Relaxed structures: CdZnIn4O8

Biaxial strain was applied to CdZnIn4O8 in the (110) plane. Positive strain is tensile. The atoms and the rest of the lattice relaxed, so that the only stress is the imposed one.

CdZnIn4O8 (F-43m), -1% biaxial strain in the (110) plane, relaxed in PBEsol (Quantum ESPRESSO):
{"group": "Imm2", "cell": {"a": 6.337, "b": 6.465, "c": 8.962}, "sites": [["Cd", "2b", 0, 0.5, 0.7534], ["In", "4c", 0.2488, 0.5, 0.3745], ["In", "4d", 0, 0.2502, 0.1253], ["O", "4c", 0.2242, 0, 0.1133], ["O", "4c", 0.2363, 0.5, 0.1297], ["O", "4d", 0, 0.223, 0.8866], ["O", "4d", 0, 0.2628, 0.3694], ["Zn", "2a", 0, 0, 0.4991]]}

CdZnIn4O8 (F-43m), +1% biaxial strain in the (110) plane, relaxed in PBEsol (Quantum ESPRESSO):
{"group": "Imm2", "cell": {"a": 6.339, "b": 6.465, "c": 9.143}, "sites": [["Cd", "2b", 0, 0.5, 0.2471], ["In", "4c", 0.249, 0.5, 0.6253], ["In", "4d", 0, 0.2502, 0.8748], ["O", "4c", 0.2256, 0, 0.889], ["O", "4c", 0.2375, 0.5, 0.868], ["O", "4d", 0, 0.2246, 0.1111], ["O", "4d", 0, 0.2619, 0.6329], ["Zn", "2a", 0, 0, 0.5007]]}

CdZnIn4O8 (F-43m), +2% biaxial strain in the (110) plane, relaxed in PBEsol (Quantum ESPRESSO):
{"group": "Imm2", "cell": {"a": 6.282, "b": 6.529, "c": 9.233}, "sites": [["Cd", "2b", 0, 0.5, 0.2446], ["In", "4c", 0.2487, 0.5, 0.6252], ["In", "4d", 0, 0.2499, 0.875], ["O", "4c", 0.2268, 0, 0.8899], ["O", "4c", 0.2376, 0.5, 0.8674], ["O", "4d", 0, 0.2248, 0.1102], ["O", "4d", 0, 0.2615, 0.6344], ["Zn", "2a", 0, 0, 0.5011]]}

CdZnIn4O8 (F-43m), +2% biaxial strain in the (110) plane, other dimensions held, relaxed in PBEsol (Quantum ESPRESSO):
{"group": "Imm2", "cell": {"a": 6.401, "b": 6.529, "c": 9.233}, "sites": [["Cd", "2b", 0, 0.5, 0.2474], ["In", "4c", 0.2492, 0.5, 0.6252], ["In", "4d", 0, 0.25, 0.875], ["O", "4c", 0.2248, 0, 0.8892], ["O", "4c", 0.2363, 0.5, 0.8675], ["O", "4d", 0, 0.2239, 0.1109], ["O", "4d", 0, 0.2636, 0.6335], ["Zn", "2a", 0, 0, 0.5001]]}
